Monoclinic ZrNb2WN4 from first principles

ZrNb2WN4 was derived from ZrNb2MoN4 (Cm; itself made from MoN by substitution) by replacing Mo by W.

We optimised the atoms and lattice with plane-wave PBE in VASP, keeping the symmetry. For comparison we relaxed it with the machine-learned potential MACE-MPA-0.

Computing times, on virtual CPUs of a shared server
Method | k-points | One run
PBE (VASP) | 13×8×13 | 2.7 min on 6 CPUs
r2SCAN (VASP) | 13×8×13 | 4.5 min on 6 CPUs
MACE-MPA-0 | n/a | under 1 s on 1 CPU
One run is the wall time to compute the 8-atom cell from scratch, at fixed geometry with those k-points, plus any analysis of its bands, orbitals and charges, which differs between methods.

The density of states is a broadened average over interpolated bands, and can be 20% or more from the value at the Fermi level itself.

Monoclinic, Cm (No. 8), with a = 12.811 Å, b = 2.950 Å, c = 5.106 Å, β = 113.4°
N 2a (0.1178, 0, 0.452), 2a (0.8780, 0, 0.535), 2a (0.6233, 0, 0.959), 2a (0.3807, 0, 0.057)
Zr 2a (0.7499, 0, 0.749)
Nb 2a (0.0009, 0, 0.992), 2a (0.2501, 0, 0.248)
W 2a (0.4993, 0, 0.507)

Property | PBE | MACE-MPA-0
Formation energy (eV/atom) | −0.906 | −0.876
Volume per atom (Å³) | 11.07 | 11.13
Bulk modulus (GPa) | n/a | 294
Density of states at E_F (states/eV per atom) | 0.28 | n/a

It has no band gap in PBE, and the states at the Fermi level are mainly Nb d and W d.

At 0 K, MACE-MPA-0 finds no imaginary vibration in a supercell of 32 atoms.